Relaxed structures: Zn4S3Se

In Zn4S3Se, every Zn atom was replaced by Cd or Hg. Each began in the structure of Zn4S3Se, and the atoms and the lattice relaxed within its symmetry.

Zn4S3Se (Pmm2), relaxed in r2SCAN:
{"group": "Pmm2", "cell": {"a": 3.859, "b": 7.722, "c": 5.454}, "sites": [["S", "1c", 0.5, 0, 0.7504], ["S", "2g", 0, 0.2446, 0.2499], ["Se", "1d", 0.5, 0.5, 0.7494], ["Zn", "1a", 0, 0, 0.9944], ["Zn", "1b", 0, 0.5, 0.019], ["Zn", "2h", 0.5, 0.2411, 0.4935]]}

Zn4S3Se (Pmm2), relaxed in HSE06:
{"group": "Pmm2", "cell": {"a": 3.884, "b": 7.772, "c": 5.491}, "sites": [["S", "1c", 0.5, 0, 0.7503], ["S", "2g", 0, 0.2447, 0.2499], ["Se", "1d", 0.5, 0.5, 0.7494], ["Zn", "1a", 0, 0, 0.9946], ["Zn", "1b", 0, 0.5, 0.0185], ["Zn", "2h", 0.5, 0.2413, 0.4937]]}

Cd4S3Se (Pmm2), relaxed in r2SCAN:
{"group": "Pmm2", "cell": {"a": 4.201, "b": 8.407, "c": 5.936}, "sites": [["Cd", "1a", 0, 0, 0.9942], ["Cd", "1b", 0, 0.5, 0.0182], ["Cd", "2h", 0.5, 0.2423, 0.494], ["S", "1c", 0.5, 0, 0.7506], ["S", "2g", 0, 0.2447, 0.2498], ["Se", "1d", 0.5, 0.5, 0.7493]]}

Cd4S3Se (Pmm2), relaxed in PBEsol:
{"group": "Pmm2", "cell": {"a": 4.163, "b": 8.331, "c": 5.885}, "sites": [["Cd", "1a", 0, 0, 0.9942], ["Cd", "1b", 0, 0.5, 0.0186], ["Cd", "2h", 0.5, 0.2421, 0.4939], ["S", "1c", 0.5, 0, 0.7507], ["S", "2g", 0, 0.2446, 0.2498], ["Se", "1d", 0.5, 0.5, 0.7491]]}

Cd4S3Se (Pmm2), relaxed in HSE06:
{"group": "Pmm2", "cell": {"a": 4.206, "b": 8.417, "c": 5.948}, "sites": [["Cd", "1a", 0, 0, 0.9945], ["Cd", "1b", 0, 0.5, 0.0178], ["Cd", "2h", 0.5, 0.2423, 0.4941], ["S", "1c", 0.5, 0, 0.7505], ["S", "2g", 0, 0.2449, 0.2499], ["Se", "1d", 0.5, 0.5, 0.7493]]}

Hg4S3Se (Pmm2), relaxed in r2SCAN:
{"group": "Pmm2", "cell": {"a": 4.234, "b": 8.479, "c": 5.99}, "sites": [["Hg", "1a", 0, 0, 0.992], ["Hg", "1b", 0, 0.5, 0.0209], ["Hg", "2h", 0.5, 0.2433, 0.4939], ["S", "1c", 0.5, 0, 0.7498], ["S", "2g", 0, 0.2443, 0.2497], ["Se", "1d", 0.5, 0.5, 0.75]]}

Hg4S3Se (Pmm2), relaxed in HSE06:
{"group": "Pmm2", "cell": {"a": 4.236, "b": 8.463, "c": 5.973}, "sites": [["Hg", "1a", 0, 0, 0.9933], ["Hg", "1b", 0, 0.5, 0.0185], ["Hg", "2h", 0.5, 0.2432, 0.4941], ["S", "1c", 0.5, 0, 0.7503], ["S", "2g", 0, 0.2448, 0.2499], ["Se", "1d", 0.5, 0.5, 0.7499]]}
